Relaxed structures: CaGe2O5

In CaGe2O5, one Ca atom in 4 was replaced by K, Sn or Au. All runs used one cell of 32 atoms, in which the atoms and the lattice relaxed.

K substituting for Ca in CaGe2O5 (Pbam), 1 in 4, spin-polarized, relaxed in HSE06:
32
Lattice="0 0 5.757 7.4244 0.0335 0 0.0378 8.3232 0" pbc="T T T"
O 1.132 0.382 0
Ca 4.696 1.395 0
K 1.008 2.822 0
O 4.93 3.735 0
O 2.663 4.689 0
Ca 6.36 5.612 0
Ca 2.755 6.969 0
O 6.302 7.889 0
Ge 7.421 0.042 1.413
Ge 3.756 4.173 1.409
O 6.556 1.711 1.522
O 3.084 2.437 1.524
O 4.523 5.907 1.514
O 0.817 6.592 1.49
O 3.743 8.316 1.694
O 7.359 4.236 1.842
O 1.16 0.63 2.879
Ge 2.93 1.228 2.879
Ge 6.513 2.865 2.879
O 4.904 3.649 2.879
O 2.565 4.76 2.879
Ge 0.915 5.47 2.879
Ge 4.572 7.131 2.879
O 6.319 7.72 2.879
O 7.359 4.236 3.915
O 3.743 8.316 4.063
O 6.556 1.711 4.235
O 3.084 2.437 4.233
O 4.523 5.907 4.243
Ge 7.421 0.042 4.345
Ge 3.756 4.173 4.348
O 0.817 6.592 4.267

K substituting for Ca in CaGe2O5 (Pbam), 1 in 4, spin-polarized, relaxed in PBEsol:
32
Lattice="0 0 5.775 7.4253 0.0164 0 0.0186 8.3068 0" pbc="T T T"
O 1.154 0.374 0
Ca 4.718 1.384 0
K 1.02 2.786 0
O 4.916 3.715 0
O 2.635 4.677 0
Ca 6.434 5.541 0
Ca 2.719 6.942 0
O 6.27 7.858 0
Ge 7.417 0.021 1.422
Ge 3.741 4.161 1.421
O 6.533 1.705 1.546
O 3.083 2.405 1.506
O 4.513 5.895 1.495
O 0.811 6.585 1.499
O 7.345 4.223 1.716
O 3.721 8.286 1.684
O 1.152 0.66 2.888
Ge 2.926 1.212 2.888
Ge 6.586 2.971 2.888
O 4.889 3.642 2.888
O 2.544 4.733 2.888
Ge 0.814 5.375 2.888
Ge 4.549 7.099 2.888
O 6.297 7.673 2.888
O 7.345 4.223 4.059
O 3.721 8.286 4.091
O 6.533 1.705 4.229
O 3.083 2.405 4.269
O 4.513 5.895 4.28
O 0.811 6.585 4.276
Ge 7.417 0.021 4.353
Ge 3.741 4.161 4.354

K substituting for Ca in CaGe2O5 (Pbam), 1 in 4, spin-polarized, relaxed in r2SCAN:
32
Lattice="0 0 5.7614 7.3883 0.0315 0 0.0353 8.341 0" pbc="T T T"
O 1.141 0.387 0
Ca 4.662 1.397 0
K 0.983 2.826 0
O 4.917 3.74 0
O 2.636 4.697 0
Ca 6.352 5.62 0
Ca 2.753 6.979 0
O 6.259 7.903 0
Ge 7.385 0.041 1.413
Ge 3.736 4.18 1.41
O 6.513 1.713 1.519
O 3.057 2.441 1.518
O 4.507 5.919 1.509
O 0.822 6.606 1.486
O 3.723 8.333 1.69
O 7.319 4.247 1.832
O 1.152 0.636 2.881
Ge 2.92 1.234 2.881
Ge 6.488 2.869 2.881
O 4.879 3.654 2.881
O 2.553 4.768 2.881
Ge 0.903 5.482 2.881
Ge 4.543 7.141 2.881
O 6.289 7.731 2.881
O 7.319 4.247 3.929
O 3.723 8.333 4.071
O 6.513 1.713 4.242
O 3.057 2.441 4.244
Ge 7.385 0.041 4.349
O 4.507 5.919 4.253
O 0.822 6.606 4.275
Ge 3.736 4.18 4.351

K substituting for Ca in CaGe2O5 (Pbam), 1 in 4, spin-polarized, relaxed in r2SCAN+D3(BJ):
32
Lattice="0 0 5.7473 7.349 0.0306 0 0.0342 8.3238 0" pbc="T T T"
O 1.142 0.39 0
Ca 4.63 1.394 0
K 0.968 2.821 0
O 4.896 3.729 0
O 2.614 4.687 0
Ca 6.327 5.606 0
Ca 2.746 6.964 0
O 6.219 7.883 0
Ge 7.347 0.041 1.408
Ge 3.715 4.171 1.406
O 6.473 1.708 1.514
O 3.033 2.436 1.512
O 4.488 5.906 1.503
O 0.823 6.594 1.48
O 3.702 8.316 1.684
O 7.28 4.237 1.826
O 1.144 0.637 2.874
Ge 2.905 1.232 2.874
Ge 6.456 2.861 2.874
O 4.85 3.645 2.874
O 2.541 4.758 2.874
Ge 0.896 5.473 2.874
Ge 4.518 7.124 2.874
O 6.258 7.711 2.874
O 7.28 4.237 3.921
O 3.702 8.316 4.063
O 6.473 1.708 4.233
O 3.033 2.436 4.236
O 4.488 5.906 4.245
Ge 7.347 0.041 4.339
Ge 3.715 4.171 4.341
O 0.823 6.594 4.267

K substituting for Ca in CaGe2O5 (Pbam), 1 in 4, spin-polarized, relaxed in PBE0:
32
Lattice="0 0 5.7559 7.4187 0.0334 0 0.0376 8.3228 0" pbc="T T T"
O 1.133 0.383 0
Ca 4.691 1.394 0
K 1.005 2.821 0
O 4.927 3.734 0
O 2.659 4.688 0
Ca 6.357 5.612 0
Ca 2.754 6.969 0
O 6.296 7.889 0
Ge 7.415 0.042 1.412
Ge 3.752 4.172 1.409
O 6.55 1.711 1.522
O 3.08 2.437 1.523
O 4.521 5.906 1.514
O 0.818 6.592 1.49
O 3.74 8.315 1.693
O 7.353 4.237 1.842
O 1.159 0.631 2.878
Ge 2.928 1.228 2.878
Ge 6.507 2.865 2.878
O 4.9 3.646 2.878
O 2.564 4.758 2.878
Ge 0.913 5.472 2.878
Ge 4.568 7.13 2.878
O 6.315 7.72 2.878
O 7.353 4.237 3.914
O 3.74 8.315 4.063
O 6.55 1.711 4.234
O 3.08 2.437 4.233
O 4.521 5.906 4.242
Ge 7.415 0.042 4.344
Ge 3.752 4.172 4.347
O 0.818 6.592 4.266

Sn substituting for Ca in CaGe2O5 (Pbam), 1 in 4, relaxed in HSE06:
32
Lattice="0 0 5.7548 7.4068 0.0186 0 0.0211 8.2924 0" pbc="T T T"
O 1.14 0.406 0
Ca 4.741 1.387 0
Sn 1.094 2.79 0
O 4.87 3.711 0
O 2.604 4.632 0
Ca 6.405 5.531 0
Ca 2.707 6.933 0
O 6.277 7.846 0
Ge 3.743 4.172 1.429
Ge 7.413 8.303 1.425
O 6.564 1.697 1.542
O 3.001 2.434 1.514
O 4.487 5.884 1.507
O 0.799 6.58 1.509
O 7.368 4.193 1.708
O 3.719 8.294 1.689
O 1.16 0.626 2.877
Ge 2.903 1.197 2.877
Ge 6.584 2.953 2.877
O 4.877 3.597 2.877
O 2.541 4.736 2.877
Ge 0.811 5.363 2.877
Ge 4.534 7.1 2.877
O 6.267 7.673 2.877
O 7.368 4.193 4.047
O 3.719 8.294 4.066
O 6.564 1.697 4.213
O 3.001 2.434 4.241
O 4.487 5.884 4.248
O 0.799 6.58 4.246
Ge 3.743 4.172 4.326
Ge 7.413 8.303 4.33

Sn substituting for Ca in CaGe2O5 (Pbam), 1 in 4, relaxed in PBEsol:
32
Lattice="0 0 5.7715 7.3827 0.0183 0 0.0206 8.3209 0" pbc="T T T"
O 1.161 0.412 0
Ca 4.708 1.396 0
Sn 1.064 2.794 0
O 4.875 3.719 0
O 2.573 4.656 0
Ca 6.396 5.557 0
Ca 2.715 6.952 0
O 6.236 7.87 0
Ge 3.729 4.187 1.429
Ge 7.39 8.331 1.426
O 6.525 1.706 1.527
O 2.977 2.437 1.497
O 4.487 5.91 1.49
O 0.814 6.599 1.491
O 7.344 4.207 1.7
O 3.707 8.322 1.681
O 1.145 0.643 2.886
Ge 2.901 1.208 2.886
Ge 6.569 2.954 2.886
O 4.853 3.597 2.886
O 2.542 4.762 2.886
Ge 0.802 5.392 2.886
Ge 4.512 7.116 2.886
O 6.259 7.682 2.886
O 7.344 4.207 4.072
O 3.707 8.322 4.091
O 6.525 1.706 4.245
O 2.977 2.437 4.275
Ge 3.729 4.187 4.343
O 4.487 5.91 4.281
O 0.814 6.599 4.281
Ge 7.39 8.331 4.345

Sn substituting for Ca in CaGe2O5 (Pbam), 1 in 4, relaxed in r2SCAN:
32
Lattice="0 0 5.7617 7.3786 0.0191 0 0.0215 8.3109 0" pbc="T T T"
O 1.146 0.41 0
Ca 4.709 1.392 0
Sn 1.082 2.799 0
O 4.864 3.719 0
O 2.582 4.642 0
Ca 6.395 5.547 0
Ca 2.71 6.946 0
O 6.242 7.862 0
Ge 3.731 4.183 1.43
Ge 7.384 8.323 1.425
O 6.522 1.698 1.54
O 2.983 2.44 1.509
O 4.479 5.899 1.502
O 0.807 6.595 1.504
O 7.342 4.201 1.705
O 3.704 8.313 1.686
O 1.151 0.634 2.881
Ge 2.896 1.204 2.881
Ge 6.562 2.953 2.881
O 4.858 3.604 2.881
O 2.535 4.749 2.881
Ge 0.805 5.38 2.881
Ge 4.513 7.112 2.881
O 6.248 7.682 2.881
O 7.342 4.201 4.056
O 3.704 8.313 4.076
O 6.522 1.698 4.221
O 2.983 2.44 4.253
Ge 3.731 4.183 4.332
O 4.479 5.899 4.26
O 0.807 6.595 4.258
Ge 7.384 8.323 4.336

Sn substituting for Ca in CaGe2O5 (Pbam), 1 in 4, relaxed in r2SCAN+D3(BJ):
32
Lattice="0 0 5.7475 7.3413 0.0187 0 0.021 8.2944 0" pbc="T T T"
O 1.146 0.411 0
Ca 4.678 1.389 0
Sn 1.068 2.794 0
O 4.844 3.71 0
O 2.563 4.634 0
Ca 6.368 5.537 0
Ca 2.703 6.932 0
O 6.205 7.844 0
Ge 3.713 4.174 1.425
Ge 7.346 8.306 1.421
O 6.482 1.693 1.535
O 2.964 2.435 1.503
O 4.461 5.887 1.496
O 0.809 6.583 1.498
O 7.305 4.193 1.7
O 3.685 8.295 1.68
O 1.143 0.636 2.874
Ge 2.883 1.204 2.874
Ge 6.53 2.944 2.874
O 4.832 3.597 2.874
O 2.524 4.74 2.874
Ge 0.8 5.372 2.874
Ge 4.489 7.096 2.874
O 6.218 7.664 2.874
O 7.305 4.193 4.048
O 3.685 8.295 4.067
O 6.482 1.693 4.212
O 2.964 2.435 4.244
O 0.809 6.583 4.25
Ge 3.713 4.174 4.322
O 4.461 5.887 4.252
Ge 7.346 8.306 4.326

Sn substituting for Ca in CaGe2O5 (Pbam), 1 in 4, relaxed in PBE0:
32
Lattice="0 0 5.7539 7.4031 0.0186 0 0.021 8.2918 0" pbc="T T T"
O 1.14 0.406 0
Ca 4.738 1.387 0
Sn 1.092 2.791 0
O 4.868 3.711 0
O 2.602 4.632 0
Ca 6.402 5.531 0
Ca 2.707 6.933 0
O 6.273 7.845 0
Ge 3.742 4.172 1.428
Ge 7.409 8.303 1.425
O 6.559 1.697 1.542
O 2.999 2.434 1.513
O 4.485 5.884 1.506
O 0.8 6.58 1.508
O 7.364 4.193 1.708
O 3.717 8.293 1.688
O 1.159 0.627 2.877
Ge 2.902 1.198 2.877
Ge 6.58 2.952 2.877
O 4.874 3.597 2.877
O 2.54 4.735 2.877
Ge 0.81 5.363 2.877
Ge 4.531 7.099 2.877
O 6.265 7.67 2.877
O 7.364 4.193 4.046
O 3.717 8.293 4.066
O 6.559 1.697 4.212
O 2.999 2.434 4.241
O 4.485 5.884 4.247
O 0.8 6.58 4.246
Ge 3.742 4.172 4.325
Ge 7.409 8.303 4.329

Au substituting for Ca in CaGe2O5 (Pbam), 1 in 4, spin-polarized, relaxed in HSE06:
32
Lattice="-0.0716 -0.0013 5.7488 7.4382 0.018 -0.0915 0.0199 8.1816 -0.0019" pbc="T T T"
Ca 6.476 5.39 -0.081
O 6.307 7.7 -0.076
O 4.866 3.65 -0.038
Ca 2.675 6.873 -0.023
Ge 7.402 0.053 1.326
O 6.569 1.708 1.435
O 2.85 2.438 1.427
Ge 3.732 4.119 1.36
O 4.414 5.834 1.416
O 0.86 6.549 1.516
O 3.701 0.063 1.633
O 7.261 4.25 1.752
Ge 2.84 1.167 2.819
Ge 6.575 2.878 2.817
O 4.864 3.546 2.775
O 2.529 4.69 2.838
Ge 4.512 6.99 2.819
O 6.252 7.527 2.767
O 1.085 0.658 2.885
Ge 0.817 5.306 2.888
O 3.601 8.083 3.997
O 6.375 1.605 4.092
O 3.112 2.351 4.132
Ge 7.303 0.035 4.236
O 0.09 3.882 4.16
Ge 3.727 4.093 4.242
O 4.532 5.757 4.178
O 0.695 6.46 4.269
O 1.006 0.548 5.719
Ca 4.68 1.343 5.67
Au 1.187 2.831 5.719
O 2.516 4.567 5.655

Au substituting for Ca in CaGe2O5 (Pbam), 1 in 4, spin-polarized, relaxed in PBEsol:
32
Lattice="-0.0665 -0.0011 5.7666 7.4162 0.0207 -0.0853 0.0228 8.2043 -0.0016" pbc="T T T"
Ca 6.475 5.41 -0.073
O 6.269 7.718 -0.072
O 4.877 3.656 -0.036
Ca 2.686 6.891 -0.021
Ge 7.376 0.055 1.333
O 6.522 1.713 1.423
O 2.841 2.437 1.414
Ge 3.727 4.135 1.364
O 4.432 5.855 1.401
O 0.875 6.561 1.503
O 3.689 0.057 1.631
O 7.255 4.252 1.749
Ge 2.837 1.178 2.833
Ge 6.567 2.873 2.828
O 4.849 3.547 2.787
O 2.539 4.719 2.846
Ge 4.499 7.002 2.832
O 6.252 7.529 2.78
O 1.068 0.685 2.895
Ge 0.815 5.33 2.899
O 3.595 8.112 4.025
O 6.334 1.611 4.122
O 3.087 2.357 4.173
O 0.084 3.9 4.181
O 4.539 5.781 4.216
Ge 7.286 0.04 4.259
Ge 3.723 4.106 4.262
O 0.721 6.478 4.306
O 1.031 0.551 5.739
Ca 4.651 1.351 5.694
Au 1.163 2.846 5.745
O 2.502 4.598 5.677

Au substituting for Ca in CaGe2O5 (Pbam), 1 in 4, spin-polarized, relaxed in r2SCAN:
32
Lattice="-0.063 -0.0044 5.7544 7.4031 0.0189 -0.0808 0.0207 8.2094 -0.0063" pbc="T T T"
Ca 6.455 5.417 -0.073
O 6.264 7.73 -0.073
O 4.858 3.663 -0.037
Ca 2.682 6.891 -0.028
Ge 7.368 0.049 1.336
O 6.531 1.712 1.438
O 2.85 2.437 1.427
Ge 3.719 4.132 1.364
O 4.417 5.848 1.416
O 0.861 6.563 1.505
O 3.684 0.052 1.637
O 7.238 4.253 1.75
Ge 2.837 1.174 2.828
Ge 6.552 2.881 2.826
O 4.845 3.555 2.784
O 2.523 4.703 2.839
Ge 4.493 7.009 2.824
O 6.231 7.552 2.775
O 1.082 0.661 2.887
Ge 0.813 5.327 2.886
O 3.598 8.12 4.008
O 6.351 1.614 4.112
O 3.084 2.362 4.15
O 0.077 3.911 4.16
O 4.513 5.78 4.193
Ge 7.279 0.035 4.252
Ge 3.715 4.103 4.251
O 0.712 6.483 4.273
O 1.028 0.534 5.727
Ca 4.648 1.349 5.686
Au 1.153 2.843 5.737
O 2.505 4.585 5.667

Au substituting for Ca in CaGe2O5 (Pbam), 1 in 4, spin-polarized, relaxed in r2SCAN+D3(BJ):
32
Lattice="-0.0587 -0.0043 5.7388 7.3642 0.0188 -0.0755 0.0206 8.1939 -0.0061" pbc="T T T"
Ca 6.425 5.41 -0.069
O 6.225 7.714 -0.068
Au 1.197 2.843 -0.011
O 4.838 3.654 -0.034
Ca 2.675 6.877 -0.027
Ge 7.33 0.047 1.335
O 6.496 1.708 1.434
O 2.833 2.432 1.425
Ge 3.7 4.125 1.363
O 4.404 5.836 1.413
O 0.863 6.55 1.5
O 3.666 0.05 1.633
O 7.204 4.242 1.745
Ge 2.825 1.174 2.823
Ge 6.521 2.873 2.822
O 4.82 3.545 2.781
O 2.514 4.696 2.833
Ge 4.471 6.994 2.819
O 6.203 7.537 2.771
O 1.077 0.661 2.88
Ge 0.809 5.318 2.879
O 3.583 8.107 4.002
O 6.317 1.611 4.106
O 3.061 2.359 4.146
O 0.076 3.908 4.148
Ge 7.246 0.035 4.246
Ge 3.698 4.095 4.245
O 4.495 5.77 4.187
O 0.716 6.472 4.264
O 1.034 0.532 5.712
Ca 4.62 1.347 5.675
O 2.49 4.579 5.656

Au substituting for Ca in CaGe2O5 (Pbam), 1 in 4, spin-polarized, relaxed in PBE0:
32
Lattice="-0.0716 -0.0018 5.7477 7.4345 0.0181 -0.0915 0.0201 8.1815 -0.0026" pbc="T T T"
O 6.304 7.7 -0.077
O 4.865 3.65 -0.038
Ca 2.675 6.873 -0.024
Ge 7.399 0.053 1.325
O 6.568 1.709 1.434
O 2.846 2.439 1.426
Ge 3.73 4.119 1.359
O 4.412 5.834 1.415
O 0.861 6.549 1.515
O 3.701 0.065 1.633
O 7.255 4.253 1.753
Ge 2.838 1.167 2.818
Ge 6.571 2.878 2.817
O 4.861 3.544 2.774
O 2.528 4.69 2.837
Ge 4.511 6.989 2.818
O 6.25 7.527 2.765
O 1.085 0.657 2.885
Ge 0.817 5.306 2.887
O 3.599 8.083 3.995
O 6.37 1.604 4.091
O 3.111 2.351 4.132
Ge 7.299 0.034 4.235
O 0.089 3.88 4.16
Ge 3.725 4.092 4.241
O 4.532 5.756 4.176
O 0.695 6.459 4.268
O 1.007 0.546 5.717
Ca 4.677 1.342 5.669
Au 1.182 2.832 5.719
O 2.515 4.567 5.653
Ca 6.401 5.389 5.666
